Relaxed structures: LaYAl2O6

In LaYAl2O6, every La atom was replaced by Sc or Lu. Each began in the structure of LaYAl2O6, and the atoms and the lattice relaxed within its symmetry.

LuYAl2O6 (R32), unstable to distortion according to a learned potential, relaxed in PBE (VASP):
{"group": "R32", "cell": {"a": 5.293, "c": 12.71}, "sites": [["Al", "6c", 0, 0, 0.25], ["Lu", "3a", 0, 0, 0], ["O", "9d", 0, 0.4173, 0], ["O", "9e", 0, 0.5776, 0.5], ["Y", "3b", 0, 0, 0.5]]}

LuYAl2O6 (R32), unstable to distortion according to a learned potential, relaxed in LAK (VASP):
{"group": "R32", "cell": {"a": 5.272, "c": 12.667}, "sites": [["Al", "6c", 0, 0, 0.2499], ["Lu", "3a", 0, 0, 0], ["O", "9d", 0, 0.42, 0], ["O", "9e", 0, 0.5738, 0.5], ["Y", "3b", 0, 0, 0.5]]}
